Relaxed structures: Pd2P

Films of Pd2P were cut with (010) or (110) faces. Each has the bulk's composition, and bare surfaces. The in-plane lattice was held at the bulk's, and all atoms relaxed.

Pd2P (Cmc21), relaxed in PBEsol:
{"group": "Cmc2_1", "cell": {"a": 3.232, "b": 16.616, "c": 6.347}, "sites": [["P", "4a", 0, 0.198, 0.2146], ["P", "4a", 0, 0.4448, 0.2714], ["Pd", "4a", 0, 0.0453, 0.4969], ["Pd", "4a", 0, 0.1589, 0.8399], ["Pd", "4a", 0, 0.3134, 0.9827], ["Pd", "4a", 0, 0.4181, 0.6403]]}

The (010) surface of Pd2P (Cmc21), 8.3 Å film, relaxed in PBEsol:
12
Lattice="6.3469 0 0 0 3.2322 0 0 0 19.5852" pbc="T T F"
Pd 0.059 0 6.751
P 1.714 1.616 6.776
Pd 4.098 1.616 7.103
Pd 2.343 0 8.54
P 4.734 0 8.711
Pd 0.091 1.616 8.999
Pd 3.265 1.616 10.586
P 1.561 0 10.874
Pd 5.516 0 11.045
Pd 0.924 1.616 12.482
Pd 3.232 0 12.835
P 4.887 1.616 12.809

The (110) surface of Pd2P (Cmc21), 7.9 Å film, relaxed in PBEsol:
30
Lattice="6.3469 0 0 0 8.4633 0 0 0 20.5893" pbc="T T F"
P 1.516 3.915 6.955
P 5.123 6.158 7.161
Pd 1.074 6.267 7.163
Pd 3.764 4.299 7.283
Pd 0.508 1.791 7.438
Pd 3.463 0.669 7.469
P 4.755 2.391 8.245
P 1.575 8.31 8.42
Pd 6.206 4.366 8.624
Pd 5.651 8.087 8.575
Pd 3.318 6.601 8.694
Pd 2.455 2.663 8.975
Pd 5.925 2.107 10.205
P 1.737 4.39 10.237
Pd 0.897 6.511 10.189
Pd 2.751 0.35 10.384
Pd 4.071 4.41 10.4
P 4.911 6.53 10.352
Pd 5.629 8.257 11.614
Pd 0.145 4.319 11.895
Pd 2.477 2.834 12.014
Pd 3.032 6.554 11.965
P 4.749 2.611 12.169
P 1.582 0.066 12.345
Pd 0.289 1.788 13.12
Pd 3.682 0.666 13.152
Pd 0.59 6.622 13.306
Pd 4.248 4.653 13.426
P 1.95 4.762 13.429
P 4.689 7.006 13.635
